Relaxed structures: Mg14NbBi

One point defect at a time was put into Mg14NbBi: Mg vacancy (next to 12 Mg); Mg vacancy (next to 10 Mg and 2 Nb); Mg vacancy (next to 1 Bi, 10 Mg and 1 Nb). The perfect cell has 48 atoms. Its lattice was held, and the atoms relaxed.

Mg14NbBi (P-6m2), relaxed in r2SCAN:
{"group": "P-6m2", "cell": {"a": 6.338, "c": 10.205}, "sites": [["Bi", "1f", "2/3", "1/3", 0.5], ["Mg", "2g", 0, 0, 0.2469], ["Mg", "3j", 0.1677, 0.3354, 0], ["Mg", "3k", 0.1664, 0.3328, 0.5], ["Mg", "6n", 0.5037, 0.0074, 0.2415], ["Nb", "1e", "2/3", "1/3", 0]]}

Mg14NbBi (P-6m2), relaxed in PBEsol:
{"group": "P-6m2", "cell": {"a": 6.322, "c": 10.183}, "sites": [["Bi", "1f", "2/3", "1/3", 0.5], ["Mg", "2g", 0, 0, 0.2488], ["Mg", "3j", 0.1669, 0.3338, 0], ["Mg", "3k", 0.1668, 0.3337, 0.5], ["Mg", "6n", 0.5042, 0.0083, 0.2402], ["Nb", "1e", "2/3", "1/3", 0]]}

A neutral Mg vacancy (next to 12 Mg) in Mg14NbBi (P-6m2), 48-atom cell, relaxed in r2SCAN:
{"group": "P31m", "cell": {"a": 10.977, "c": 10.205}, "sites": [["Bi", "3c", 0, 0.6672, 0.501], ["Mg", "1a", 0, 0, 0.2442], ["Mg", "2b", "1/3", "2/3", 0.2471], ["Mg", "2b", "1/3", "2/3", 0.7545], ["Mg", "3c", 0, 0.163, 0.4994], ["Mg", "3c", 0, 0.1639, 0.9953], ["Mg", "3c", 0, 0.5014, 0.7585], ["Mg", "3c", 0, 0.5032, 0.2423], ["Mg", "6d", 0.1596, 0.828, 0.7605], ["Mg", "6d", 0.1624, 0.8304, 0.2406], ["Mg", "6d", 0.1656, 0.4974, 0.0006], ["Mg", "6d", 0.1672, 0.4988, 0.5003], ["Nb", "3c", 0, 0.6635, 0.0001]]}

A neutral Mg vacancy (next to 12 Mg) in Mg14NbBi (P-6m2), 48-atom cell, relaxed in PBEsol:
{"group": "P31m", "cell": {"a": 10.95, "c": 10.183}, "sites": [["Bi", "3c", 0, 0.6667, 0.5006], ["Mg", "1a", 0, 0, 0.2468], ["Mg", "2b", "1/3", "2/3", 0.2488], ["Mg", "2b", "1/3", "2/3", 0.7523], ["Mg", "3c", 0, 0.1629, 0.5011], ["Mg", "3c", 0, 0.1631, 0.9954], ["Mg", "3c", 0, 0.5022, 0.7596], ["Mg", "3c", 0, 0.5036, 0.2408], ["Mg", "6d", 0.159, 0.8282, 0.7614], ["Mg", "6d", 0.162, 0.83, 0.2394], ["Mg", "6d", 0.1664, 0.4983, 0.0004], ["Mg", "6d", 0.1666, 0.4981, 0.5001], ["Nb", "3c", 0, 0.6637, 0.9999]]}

A neutral Mg vacancy (next to 10 Mg and 2 Nb) in Mg14NbBi (P-6m2), 48-atom cell, relaxed in r2SCAN:
{"group": "Amm2", "cell": {"a": 10.205, "b": 19.013, "c": 10.977}, "sites": [["Bi", "2b", 0.5, 0, 0.6686], ["Bi", "4e", 0.5, 0.1661, 0.1658], ["Mg", "2b", 0.5, 0, 0.167], ["Mg", "4c", 0.2398, 0, 0.8293], ["Mg", "4c", 0.243, 0, 0.3322], ["Mg", "4d", 0, 0.0824, 0.919], ["Mg", "4d", 0, 0.0847, 0.4109], ["Mg", "4d", 0, 0.1642, 0.6641], ["Mg", "4d", 0, 0.2492, 0.4184], ["Mg", "4e", 0.5, 0.0826, 0.4164], ["Mg", "4e", 0.5, 0.0837, 0.919], ["Mg", "4e", 0.5, 0.1658, 0.6685], ["Mg", "4e", 0.5, 0.2498, 0.4163], ["Mg", "8f", 0.2293, 0.0835, 0.0901], ["Mg", "8f", 0.242, 0.0812, 0.5841], ["Mg", "8f", 0.2422, 0.1668, 0.328], ["Mg", "8f", 0.2433, 0.2488, 0.0846], ["Mg", "8f", 0.2449, 0.1673, 0.8339], ["Nb", "2a", 0, 0, 0.6607], ["Nb", "4d", 0, 0.1755, 0.1673]]}

A neutral Mg vacancy (next to 10 Mg and 2 Nb) in Mg14NbBi (P-6m2), 48-atom cell, relaxed in PBEsol:
{"group": "Amm2", "cell": {"a": 10.183, "b": 18.966, "c": 10.95}, "sites": [["Bi", "2b", 0.5, 0, 0.0021], ["Bi", "4e", 0.5, 0.1656, 0.499], ["Mg", "2b", 0.5, 0, 0.4997], ["Mg", "4c", 0.2385, 0, 0.1622], ["Mg", "4c", 0.2458, 0, 0.6666], ["Mg", "4d", 0, 0.0827, 0.2506], ["Mg", "4d", 0, 0.084, 0.7412], ["Mg", "4d", 0, 0.164, 0.9974], ["Mg", "4d", 0, 0.2497, 0.7517], ["Mg", "4e", 0.5, 0.083, 0.7501], ["Mg", "4e", 0.5, 0.0833, 0.2527], ["Mg", "4e", 0.5, 0.1659, 0.0014], ["Mg", "4e", 0.5, 0.2498, 0.7498], ["Mg", "8f", 0.2245, 0.0832, 0.4253], ["Mg", "8f", 0.2407, 0.081, 0.9175], ["Mg", "8f", 0.2413, 0.1672, 0.6611], ["Mg", "8f", 0.2427, 0.2484, 0.4182], ["Mg", "8f", 0.2467, 0.1672, 0.1672], ["Nb", "2a", 0, 0, 0.9931], ["Nb", "4d", 0, 0.1768, 0.5014]]}

A neutral Mg vacancy (next to 1 Bi, 10 Mg and 1 Nb) in Mg14NbBi (P-6m2), 48-atom cell, relaxed in r2SCAN:
47
Lattice="0 0 10.2049 0 10.9771 0 -9.5064 -5.4885 0" pbc="T T T"
Nb -3.184 -1.825 0.024
Mg -4.758 0.915 0.001
Nb -6.349 3.67 0.024
Mg -4.775 6.416 0.009
Mg -0.002 9.151 0.001
Mg -7.953 -4.493 0.067
Mg -6.423 -1.844 0.067
Mg -9.417 -0.129 2.438
Mg -1.428 2.731 2.438
Mg -6.323 0.004 2.513
Mg -3.158 -0.041 2.474
Mg -7.881 2.755 2.474
Mg -4.761 2.763 2.47
Mg -6.313 5.448 2.484
Mg -9.503 5.474 2.513
Mg -3.112 5.456 2.496
Mg -4.706 8.231 2.484
Mg -1.605 8.23 2.47
Bi -9.493 -1.837 5.037
Mg -7.919 -4.552 5.095
Mg -6.355 -1.843 5.095
Mg -7.912 0.905 5.096
Mg -4.758 0.894 5.118
Mg -1.571 0.911 5.096
Bi -6.33 3.648 5.116
Mg -9.491 3.674 5.118
Mg -3.164 3.66 5.091
Mg -4.759 6.407 5.108
Mg -1.583 6.398 5.091
Bi -3.156 9.146 5.116
Mg -9.501 -5.47 7.7
Mg -7.968 -2.718 7.738
Mg -6.351 -0.014 7.7
Mg -3.175 -0.038 7.749
Mg -7.893 2.769 7.749
Mg -4.806 2.769 7.747
Mg -1.566 2.772 7.689
Mg -3.167 5.488 7.694
Mg -0.015 5.459 7.689
Mg -1.632 8.266 7.747
Mg -4.738 -2.708 7.769
Mg -6.361 5.457 7.769
Nb -0.084 3.707 10.115
Mg -7.946 0.923 10.199
Mg -1.603 0.931 10.199
Mg -3.182 3.638 10.194
Mg -1.573 6.425 10.194

A neutral Mg vacancy (next to 1 Bi, 10 Mg and 1 Nb) in Mg14NbBi (P-6m2), 48-atom cell, relaxed in PBEsol:
47
Lattice="0 0 10.1826 0 10.9502 0 -9.4832 -5.4751 0" pbc="T T T"
Nb -3.18 -1.822 0.025
Mg -4.757 0.908 0.003
Nb -6.335 3.665 0.025
Mg -4.756 6.396 0.013
Mg -0.004 9.141 0.003
Mg -7.945 -4.47 0.084
Mg -6.424 -1.835 0.084
Mg -9.375 -0.152 2.408
Mg -1.394 2.72 2.408
Mg -6.306 0 2.53
Mg -3.148 -0.044 2.454
Mg -7.857 2.748 2.454
Mg -4.754 2.759 2.453
Mg -6.295 5.434 2.467
Mg -3.097 5.438 2.51
Mg -9.475 5.461 2.53
Mg -4.692 8.21 2.467
Mg -1.605 8.212 2.453
Bi -9.468 -1.834 5.019
Mg -7.893 -4.538 5.082
Mg -6.339 -1.846 5.082
Mg -7.897 0.907 5.082
Mg -4.743 0.897 5.11
Mg -1.573 0.91 5.082
Bi -6.316 3.642 5.104
Mg -3.154 3.645 5.076
Mg -9.47 3.659 5.11
Mg -4.749 6.392 5.097
Mg -1.573 6.384 5.076
Bi -3.151 9.124 5.104
Mg -9.476 -5.453 7.667
Mg -7.956 -2.707 7.733
Mg -6.338 -0.017 7.667
Mg -3.172 -0.044 7.745
Mg -7.87 2.769 7.745
Mg -4.802 2.766 7.744
Mg -1.562 2.767 7.676
Mg -0.016 5.444 7.676
Mg -3.159 5.474 7.658
Mg -1.636 8.251 7.744
Mg -4.727 -2.699 7.771
Mg -6.348 5.443 7.771
Nb -0.089 3.701 10.072
Mg -7.921 0.921 10.17
Mg -1.597 0.924 10.17
Mg -3.173 3.637 10.173
Mg -1.575 6.404 10.173
